Relaxed structures: SrAu2Zn2

In SrAu2Zn2, one Zn atom in 12 (4-fold site) was replaced by Ga or Ag. All runs used one cell of 30 atoms, in which the atoms and the lattice relaxed.

SrAu2Zn2 (Cmme), relaxed in PBEsol (VASP):
{"group": "Cmme", "cell": {"a": 6.449, "b": 6.464, "c": 9.984}, "sites": [["Au", "4a", 0.25, 0, 0], ["Au", "4g", 0, 0.25, 0.6245], ["Sr", "4g", 0, 0.25, 0.2463], ["Zn", "4b", 0.25, 0, 0.5], ["Zn", "4g", 0, 0.25, 0.8779]]}

SrAu2Zn2 (Cmme), relaxed in SG4 (VASP):
{"group": "Cmme", "cell": {"a": 6.422, "b": 6.439, "c": 10.063}, "sites": [["Au", "4a", 0.25, 0, 0], ["Au", "4g", 0, 0.25, 0.3745], ["Sr", "4g", 0, 0.25, 0.7534], ["Zn", "4b", 0.25, 0, 0.5], ["Zn", "4g", 0, 0.25, 0.1229]]}

Ga substituting for Zn (4-fold site) in SrAu2Zn2 (Cmme), 1 in 12, relaxed in PBEsol (VASP):
{"group": "C222", "cell": {"a": 6.44, "b": 19.34, "c": 10.027}, "sites": [["Au", "2a", 0, 0, 0], ["Au", "2b", 0, 0.5, 0], ["Au", "4g", 0, 0.1709, 0], ["Au", "4g", 0, 0.3287, 0], ["Au", "4k", 0.25, 0.25, 0.6147], ["Au", "8l", 0.2476, 0.081, 0.3699], ["Ga", "2d", 0, 0, 0.5], ["Sr", "4k", 0.25, 0.25, 0.2526], ["Sr", "8l", 0.2496, 0.4169, 0.7576], ["Zn", "2c", 0, 0.5, 0.5], ["Zn", "4h", 0, 0.1634, 0.5], ["Zn", "4h", 0, 0.3383, 0.5], ["Zn", "4k", 0.25, 0.25, 0.8668], ["Zn", "8l", 0.2493, 0.4143, 0.1175]]}

Ga substituting for Zn (4-fold site) in SrAu2Zn2 (Cmme), 1 in 12, relaxed in SG4 (VASP):
{"group": "C222", "cell": {"a": 6.39, "b": 19.338, "c": 10.1}, "sites": [["Au", "2a", 0, 0, 0], ["Au", "2b", 0, 0.5, 0], ["Au", "4g", 0, 0.1725, 0], ["Au", "4g", 0, 0.3271, 0], ["Au", "4k", 0.25, 0.25, 0.6115], ["Au", "8l", 0.2476, 0.0802, 0.367], ["Ga", "2d", 0, 0, 0.5], ["Sr", "4k", 0.25, 0.25, 0.2556], ["Sr", "8l", 0.2497, 0.417, 0.7583], ["Zn", "2c", 0, 0.5, 0.5], ["Zn", "4h", 0, 0.1616, 0.5], ["Zn", "4h", 0, 0.34, 0.5], ["Zn", "4k", 0.25, 0.25, 0.862], ["Zn", "8l", 0.2493, 0.4135, 0.1162]]}

Ag substituting for Zn (4-fold site) in SrAu2Zn2 (Cmme), 1 in 12, relaxed in PBEsol (VASP):
{"group": "C222", "cell": {"a": 6.433, "b": 19.389, "c": 10.074}, "sites": [["Ag", "2d", 0, 0, 0.5], ["Au", "2a", 0, 0, 0], ["Au", "2b", 0, 0.5, 0], ["Au", "4g", 0, 0.1674, 0], ["Au", "4g", 0, 0.3323, 0], ["Au", "4k", 0.25, 0.25, 0.6258], ["Au", "8l", 0.2369, 0.4129, 0.3694], ["Sr", "4k", 0.25, 0.25, 0.2458], ["Sr", "8l", 0.2484, 0.083, 0.7537], ["Zn", "2c", 0, 0.5, 0.5], ["Zn", "4h", 0, 0.1648, 0.5], ["Zn", "4h", 0, 0.3309, 0.5], ["Zn", "4k", 0.25, 0.25, 0.8766], ["Zn", "8l", 0.2495, 0.4164, 0.1195]]}

Ag substituting for Zn (4-fold site) in SrAu2Zn2 (Cmme), 1 in 12, relaxed in SG4 (VASP):
{"group": "C222", "cell": {"a": 6.406, "b": 19.335, "c": 10.147}, "sites": [["Ag", "2d", 0, 0, 0.5], ["Au", "2a", 0, 0, 0], ["Au", "2b", 0, 0.5, 0], ["Au", "4g", 0, 0.1683, 0], ["Au", "4g", 0, 0.3314, 0], ["Au", "4k", 0.25, 0.25, 0.6247], ["Au", "8l", 0.237, 0.4133, 0.3676], ["Sr", "4k", 0.25, 0.25, 0.2473], ["Sr", "8l", 0.2481, 0.0829, 0.7541], ["Zn", "2c", 0, 0.5, 0.5], ["Zn", "4h", 0, 0.1641, 0.5], ["Zn", "4h", 0, 0.3317, 0.5], ["Zn", "4k", 0.25, 0.25, 0.8737], ["Zn", "8l", 0.2495, 0.416, 0.1191]]}
